Crystal record: Ca2GeO4 (Ama2)

Ca2GeO4 was derived from Sr2GeO4 (Ama2) by replacing Sr by Ca.

Method
Structure relaxed by r2SCAN in our DFT code. Also run on that structure: the hybrid HSE06 (VASP). Relaxed separately: PBEsol (our DFT code) and the machine-learned potential SevenNet-l3i5.

Computing times, on virtual CPUs of a shared AMD EPYC server
Method | k-points | One run
r2SCAN (our DFT code) | 3×5×5 | 46 s on 1 CPU
PBEsol (our DFT code) | 3×5×5 | 41 s on 1 CPU
PBE0 (our DFT code) | 2×3×3 | 65 s on 1 CPU
HSE06 (VASP) | 2×3×3 | not given
HSE06+BSE (VASP) | 3×5×5 | not given
SevenNet-l3i5 | n/a | under 1 s on 1 CPU
One run is the wall time to compute the 14-atom cell from scratch, at fixed geometry with those k-points, plus any analysis of its bands, orbitals and charges, which differs between methods. The time of a method with +BSE in its name includes its semilocal bands and screening, but not the run whose gap it borrows.

Structure
data_Ca2GeO4
_symmetry_space_group_name_H-M 'Ama2'
_symmetry_Int_Tables_number 40
_cell_length_a 7.644
_cell_length_b 8.578
_cell_length_c 5.693
_cell_angle_alpha 90
_cell_angle_beta 90
_cell_angle_gamma 90
loop_
_atom_site_label
_atom_site_fract_x
_atom_site_fract_y
_atom_site_fract_z
O1 0.25 0.106 0.8663
O2 0.75 0.0631 0.2838
O3 0.067 0.2884 0.1913
Ge1 0.25 0.2915 0.0027
Ca1 0 0 0.0056
Ca2 0.25 0.1741 0.4941

Ge has 4 O at 1.76 to 1.77 Å.

Properties
Property | r2SCAN | HSE06 | PBEsol | SevenNet-l3i5
Band gap (eV) | 4.25 | 5.28 | 3.56 | n/a
Formation energy (eV/atom) | −2.717 | n/a | −2.568 | −2.501
Volume per atom (Å³) | 13.33 | n/a | 13.16 | 13.86
Mean static permittivity | 14.5 | n/a | 15.6 | n/a
Bulk modulus (GPa) | n/a | n/a | 86 | n/a
Harmonic-mean electron mass (m_e) | 0.441 | n/a | 0.424 | n/a

In r2SCAN the gap is direct; the valence edge is mainly O p. Excitons were added by the Bethe-Salpeter equation (HSE06+BSE, in VASP), on PBEsol bands moved rigidly to the gap of HSE06. The equation's k-mesh and limited bands can put its refractive index 5% off, or 10% near the absorption edge. HSE06's gap is often 1 to 3 eV too narrow in a wide-gap crystal, and about 1 eV in a thin film, which puts the excitons too low by as much, and an index up to 15% too high. In HSE06+BSE, the mean refractive index at 589 nm is 1.93.

Experiment
A sample of this composition has been made, with a cell that fits I41/acd (Chen et al., 2019).

Stability
At 0 K, r2SCAN finds no imaginary vibration at the zone centre, though SevenNet-l3i5 finds a vibration that is very soft or unstable.